Relaxed structures: LaCoIn5

In LaCoIn5, one La atom in 4 was replaced by Sr, Y or Zr. All runs used one cell of 28 atoms, in which the atoms and the lattice relaxed.

LaCoIn5 (P4/mmm), relaxed in r2SCAN+rVV10:
{"group": "P4/mmm", "cell": {"a": 4.609, "c": 7.597}, "sites": [["Co", "1b", 0, 0, 0.5], ["In", "1c", 0.5, 0.5, 0], ["In", "4i", 0, 0.5, 0.313], ["La", "1a", 0, 0, 0]]}

LaCoIn5 (P4/mmm), relaxed in HSE06:
{"group": "P4/mmm", "cell": {"a": 4.62, "c": 7.63}, "sites": [["Co", "1b", 0, 0, 0.5], ["In", "1c", 0.5, 0.5, 0], ["In", "4i", 0, 0.5, 0.3135], ["La", "1a", 0, 0, 0]]}

Sr substituting for La in LaCoIn5 (P4/mmm), 1 in 4, relaxed in r2SCAN:
{"group": "I4/mmm", "cell": {"a": 9.272, "c": 15.281}, "sites": [["Co", "4d", 0, 0.5, 0.25], ["Co", "4e", 0, 0, 0.251], ["In", "8h", 0.2499, 0.2499, 0], ["In", "16n", 0, 0.2496, 0.157], ["In", "16n", 0, 0.2502, 0.3438], ["La", "2b", 0, 0, 0.5], ["La", "4c", 0, 0.5, 0], ["Sr", "2a", 0, 0, 0]]}

Sr substituting for La in LaCoIn5 (P4/mmm), 1 in 4, relaxed in PBEsol:
{"group": "I4/mmm", "cell": {"a": 9.179, "c": 15.13}, "sites": [["Co", "4d", 0, 0.5, 0.25], ["Co", "4e", 0, 0, 0.2512], ["In", "8h", 0.2499, 0.2499, 0], ["In", "16n", 0, 0.2495, 0.1564], ["In", "16n", 0, 0.2502, 0.3445], ["La", "2b", 0, 0, 0.5], ["La", "4c", 0, 0.5, 0], ["Sr", "2a", 0, 0, 0]]}

Sr substituting for La in LaCoIn5 (P4/mmm), 1 in 4, relaxed in r2SCAN+rVV10:
{"group": "I4/mmm", "cell": {"a": 9.218, "c": 15.2}, "sites": [["Co", "4d", 0, 0.5, 0.25], ["Co", "4e", 0, 0, 0.2511], ["In", "8h", 0.2497, 0.2497, 0], ["In", "16n", 0, 0.2494, 0.1567], ["In", "16n", 0, 0.2503, 0.3439], ["La", "2b", 0, 0, 0.5], ["La", "4c", 0, 0.5, 0], ["Sr", "2a", 0, 0, 0]]}

Sr substituting for La in LaCoIn5 (P4/mmm), 1 in 4, relaxed in HSE06:
{"group": "I4/mmm", "cell": {"a": 9.25, "c": 15.257}, "sites": [["Co", "4d", 0, 0.5, 0.25], ["Co", "4e", 0, 0, 0.2507], ["In", "8h", 0.2499, 0.2499, 0], ["In", "16n", 0, 0.2499, 0.1569], ["In", "16n", 0, 0.2501, 0.3437], ["La", "2b", 0, 0, 0.5], ["La", "4c", 0, 0.5, 0], ["Sr", "2a", 0, 0, 0]]}

Y substituting for La in LaCoIn5 (P4/mmm), 1 in 4, relaxed in r2SCAN:
{"group": "I4/mmm", "cell": {"a": 9.223, "c": 15.192}, "sites": [["Co", "4d", 0, 0.5, 0.25], ["Co", "4e", 0, 0, 0.2507], ["In", "8h", 0.2467, 0.2467, 0], ["In", "16n", 0, 0.247, 0.1549], ["In", "16n", 0, 0.2508, 0.3428], ["La", "2b", 0, 0, 0.5], ["La", "4c", 0, 0.5, 0], ["Y", "2a", 0, 0, 0]]}

Y substituting for La in LaCoIn5 (P4/mmm), 1 in 4, relaxed in PBEsol:
{"group": "I4/mmm", "cell": {"a": 9.134, "c": 15.048}, "sites": [["Co", "4d", 0, 0.5, 0.25], ["Co", "4e", 0, 0, 0.2505], ["In", "8h", 0.247, 0.247, 0], ["In", "16n", 0, 0.2473, 0.1545], ["In", "16n", 0, 0.2506, 0.3436], ["La", "2b", 0, 0, 0.5], ["La", "4c", 0, 0.5, 0], ["Y", "2a", 0, 0, 0]]}

Y substituting for La in LaCoIn5 (P4/mmm), 1 in 4, relaxed in r2SCAN+rVV10:
{"group": "I4/mmm", "cell": {"a": 9.172, "c": 15.115}, "sites": [["Co", "4d", 0, 0.5, 0.25], ["Co", "4e", 0, 0, 0.2507], ["In", "8h", 0.2467, 0.2467, 0], ["In", "16n", 0, 0.2471, 0.1548], ["In", "16n", 0, 0.2508, 0.343], ["La", "2b", 0, 0, 0.5], ["La", "4c", 0, 0.5, 0], ["Y", "2a", 0, 0, 0]]}

Y substituting for La in LaCoIn5 (P4/mmm), 1 in 4, relaxed in HSE06:
{"group": "I4/mmm", "cell": {"a": 9.195, "c": 15.185}, "sites": [["Co", "4d", 0, 0.5, 0.25], ["Co", "4e", 0, 0, 0.2508], ["In", "8h", 0.2467, 0.2467, 0], ["In", "16n", 0, 0.247, 0.155], ["In", "16n", 0, 0.2508, 0.3427], ["La", "2b", 0, 0, 0.5], ["La", "4c", 0, 0.5, 0], ["Y", "2a", 0, 0, 0]]}

Zr substituting for La in LaCoIn5 (P4/mmm), 1 in 4, relaxed in r2SCAN:
{"group": "I4/mmm", "cell": {"a": 9.173, "c": 15.147}, "sites": [["Co", "4d", 0, 0.5, 0.25], ["Co", "4e", 0, 0, 0.2515], ["In", "8h", 0.2436, 0.2436, 0], ["In", "16n", 0, 0.2438, 0.1532], ["In", "16n", 0, 0.2516, 0.3421], ["La", "2b", 0, 0, 0.5], ["La", "4c", 0, 0.5, 0], ["Zr", "2a", 0, 0, 0]]}

Zr substituting for La in LaCoIn5 (P4/mmm), 1 in 4, relaxed in PBEsol:
{"group": "I4/mmm", "cell": {"a": 9.092, "c": 14.991}, "sites": [["Co", "4d", 0, 0.5, 0.25], ["Co", "4e", 0, 0, 0.2511], ["In", "8h", 0.2442, 0.2442, 0], ["In", "16n", 0, 0.2445, 0.1528], ["In", "16n", 0, 0.2514, 0.343], ["La", "2b", 0, 0, 0.5], ["La", "4c", 0, 0.5, 0], ["Zr", "2a", 0, 0, 0]]}

Zr substituting for La in LaCoIn5 (P4/mmm), 1 in 4, relaxed in r2SCAN+rVV10:
{"group": "I4/mmm", "cell": {"a": 9.123, "c": 15.07}, "sites": [["Co", "4d", 0, 0.5, 0.25], ["Co", "4e", 0, 0, 0.2513], ["In", "8h", 0.2437, 0.2437, 0], ["In", "16n", 0, 0.2442, 0.1532], ["In", "16n", 0, 0.2514, 0.3424], ["La", "2b", 0, 0, 0.5], ["La", "4c", 0, 0.5, 0], ["Zr", "2a", 0, 0, 0]]}

Zr substituting for La in LaCoIn5 (P4/mmm), 1 in 4, relaxed in HSE06:
{"group": "I4/mmm", "cell": {"a": 9.141, "c": 15.146}, "sites": [["Co", "4d", 0, 0.5, 0.25], ["Co", "4e", 0, 0, 0.2517], ["In", "8h", 0.2436, 0.2436, 0], ["In", "16n", 0, 0.2438, 0.1532], ["In", "16n", 0, 0.2516, 0.342], ["La", "2b", 0, 0, 0.5], ["La", "4c", 0, 0.5, 0], ["Zr", "2a", 0, 0, 0]]}
